Relaxed structures: ScN

In ScN, a fraction x of the Sc atoms was replaced by Ga. Every composition used one cell of 8 atoms with 4 of these sites, and the atoms and the lattice relaxed.

Sc3GaN4 (Pm-3m), relaxed in PBE (VASP):
{"group": "Pm-3m", "cell": {"a": 4.478}, "sites": [["Ga", "1a", 0, 0, 0], ["N", "1b", 0.5, 0.5, 0.5], ["N", "3d", 0, 0, 0.5], ["Sc", "3c", 0, 0.5, 0.5]]}

ScGa3N4 (Pm-3m), relaxed in PBE (VASP):
{"group": "Pm-3m", "cell": {"a": 4.359}, "sites": [["Ga", "3d", 0, 0, 0.5], ["N", "1a", 0, 0, 0], ["N", "3c", 0, 0.5, 0.5], ["Sc", "1b", 0.5, 0.5, 0.5]]}
